Relaxed structures: Ag2AlBZrO6

In Ag2AlBZrO6, every Ag atom was replaced by Li, Na or In. Each began in the structure of Ag2AlBZrO6, and the atoms and the lattice relaxed within its symmetry.

Ag2AlBZrO6 (R3m), unstable to distortion according to a learned potential, relaxed in PBEsol (VASP):
{"group": "R3m", "cell": {"a": 5.516, "c": 15.841}, "sites": [["Ag", "3a", 0, 0, 0.2048], ["Ag", "3a", 0, 0, 0.7792], ["Al", "3a", 0, 0, 0.4192], ["B", "3a", 0, 0, 0.5934], ["O", "9b", 0.0172, 0.5086, 0.7468], ["O", "9b", 0.0431, 0.5216, 0.2567], ["Zr", "3a", 0, 0, 0.9928]]}

Li2AlBZrO6 (R3m), unstable to distortion according to a learned potential, relaxed in PBE (ABINIT) (doubtful):
{"group": "R3m", "cell": {"a": 5.521, "c": 16.713}, "sites": [["Al", "3a", 0, 0, 0.5791], ["B", "3a", 0, 0, 0.3992], ["Li", "3a", 0, 0, 0.2377], ["Li", "3a", 0, 0, 0.8401], ["O", "9b", 0.1761, 0.3521, 0.581], ["O", "9b", 0.1888, 0.3776, 0.0655], ["Zr", "3a", 0, 0, 0.0045]]}

Li2AlBZrO6 (R3m), unstable to distortion according to a learned potential, relaxed in PBEsol (VASP):
{"group": "R3m", "cell": {"a": 5.451, "c": 15.949}, "sites": [["Al", "3a", 0, 0, 0.4248], ["B", "3a", 0, 0, 0.5922], ["Li", "3a", 0, 0, 0.1656], ["Li", "3a", 0, 0, 0.7994], ["O", "9b", 0.0205, 0.5102, 0.7515], ["O", "9b", 0.0389, 0.5195, 0.2562], ["Zr", "3a", 0, 0, 0.9948]]}

Na2AlBZrO6 (R3m), unstable to distortion according to a learned potential, relaxed in PBE (ABINIT):
{"group": "R3m", "cell": {"a": 5.553, "c": 16.498}, "sites": [["Al", "3a", 0, 0, 0.5821], ["B", "3a", 0, 0, 0.4063], ["Na", "3a", 0, 0, 0.2194], ["Na", "3a", 0, 0, 0.8053], ["O", "9b", 0.1742, 0.3484, 0.5869], ["O", "9b", 0.1884, 0.3768, 0.0742], ["Zr", "3a", 0, 0, 0.0037]]}

Na2AlBZrO6 (R3m), unstable to distortion according to a learned potential, relaxed in PBEsol (VASP):
{"group": "R3m", "cell": {"a": 5.513, "c": 16.01}, "sites": [["Al", "3a", 0, 0, 0.4245], ["B", "3a", 0, 0, 0.5917], ["Na", "3a", 0, 0, 0.1973], ["Na", "3a", 0, 0, 0.782], ["O", "9b", 0.0152, 0.5076, 0.7468], ["O", "9b", 0.0417, 0.5208, 0.256], ["Zr", "3a", 0, 0, 0.9962]]}

In2AlBZrO6 (R3m), unstable to distortion according to a learned potential, relaxed in PBEsol (VASP) (doubtful: it relaxed to a cell whose proportions differ from the given one's by over 8%):
{"group": "R3m", "cell": {"a": 5.628, "c": 15.748}, "sites": [["Al", "3a", 0, 0, 0.6116], ["B", "3a", 0, 0, 0.4017], ["In", "3a", 0, 0, 0.2201], ["In", "3a", 0, 0, 0.7993], ["O", "9b", 0.1732, 0.3464, 0.5849], ["O", "9b", 0.1909, 0.3817, 0.0682], ["Zr", "3a", 0, 0, 0.008]]}

In2AlBZrO6 (R3m), held on the lattice of Ag2AlBZrO6, relaxed in PBE (ABINIT):
{"group": "R3m", "cell": {"a": 5.564, "c": 16.554}, "sites": [["Al", "3a", 0, 0, 0.6099], ["B", "3a", 0, 0, 0.4013], ["In", "3a", 0, 0, 0.2169], ["In", "3a", 0, 0, 0.7983], ["O", "9b", 0.1733, 0.3466, 0.5876], ["O", "9b", 0.1899, 0.3799, 0.0682], ["Zr", "3a", 0, 0, 0.0063]]}

In2AlBZrO6 (R3m), held on the lattice of Ag2AlBZrO6, relaxed in PBEsol (VASP):
{"group": "R3m", "cell": {"a": 5.516, "c": 15.842}, "sites": [["Al", "3a", 0, 0, 0.6141], ["B", "3a", 0, 0, 0.4035], ["In", "3a", 0, 0, 0.2184], ["In", "3a", 0, 0, 0.7982], ["O", "9b", 0.1736, 0.3471, 0.583], ["O", "9b", 0.1889, 0.3778, 0.0701], ["Zr", "3a", 0, 0, 0.0064]]}
